Relaxed structures: LuNbO4

In LuNbO4, a fraction x of the Nb atoms was replaced by V. Every composition used one cell of 12 atoms with 2 of these sites, and the atoms and the lattice relaxed.

LuVO4 (I41/a), relaxed in PBEsol (VASP):
{"group": "I4_1/a", "origin": 2, "cell": {"a": 4.963, "c": 10.953}, "sites": [["Lu", "4a", 0, 0.25, 0.125], ["O", "16f", 0.1507, 0.4933, 0.2932], ["V", "4b", 0, 0.25, 0.625]]}
